Monoclinic In3Al2P4Sb from first principles

In3Al2P4Sb was modelled from In3Al2As4Sb (Cm; itself made from InAs by substitution) by replacing As by P.

Method
Our DFT code relaxed the cell in PBEsol, with our DFT code's soft PAW datasets, plane waves to 420 eV, Gaussian smearing of 0.1 eV. That geometry also served for G0W0@PBEsol (VASP). A copy was also relaxed with the machine-learned potential PET-OMAD-S and r2SCAN (our DFT code).

Computing times, on virtual CPUs of a shared Intel Xeon (Granite Rapids) server
Method | k-points | One run
PBEsol (our DFT code) | 6×5×3 | 3.2 min on 1 CPU
r2SCAN (our DFT code) | 6×5×3 | 99 s on 1 CPU
HSE06 (our DFT code) | 4×3×2 | 9.6 min on 1 CPU
G0W0@PBEsol (VASP) | 3×2×1 | not given
PET-OMAD-S | n/a | under 1 s on 1 CPU
One run is the wall time to compute the 10-atom cell from scratch, at fixed geometry with those k-points, plus any analysis of its bands, orbitals and charges, which differs between methods.

The G0W0@PBEsol gap is rough, as its k-mesh is coarse. The formation energy's elemental references include orthorhombic P. In PBEsol, the valence edge lies off the points of symmetry and was only roughly located, which at times puts the hole mass 10% or more off.

Structure
The crystal is monoclinic (Cm). Its primitive cell in extended XYZ format, in Å:
10
Lattice="0 4.1358 0 1.5771 0 -5.6305 -10.6911 -2.068 -0.0129" pbc="T T T"
Al -6.216 0 -0.528
Al -3.456 2.068 -2.446
P 1.462 0 -5.571
P -7.902 0 -2.191
P -3.948 0 -1.268
P -1.255 2.068 -3.289
In -10.303 0 -1.34
In -7.609 2.068 -3.642
In -0.952 0 -4.753
Sb -4.996 2.068 -4.596

Properties
Property | Method and value
Band gap (eV) | PBEsol gives 0.76, G0W0@PBEsol gives 1.38, r2SCAN gives 1.22
Formation energy (eV/atom) | PBEsol gives −0.264, PET-OMAD-S gives −0.258
Volume per atom (Å³) | PBEsol gives 24.90, PET-OMAD-S gives 24.89, r2SCAN gives 25.20
Bulk modulus (GPa) | PET-OMAD-S gives 64
Harmonic-mean electron mass (m_e) | PBEsol gives 0.092
Harmonic-mean hole mass (m_e) | PBEsol gives 0.32

In PBEsol the gap is nearly direct; the valence edge is mainly Sb p and P p; the conduction edge is mainly P s and In s. The tight-binding model GFN1-xTB has no result, as it failed a test of convergence.

Stability
At 0 K, PBEsol finds no imaginary vibration at the zone centre.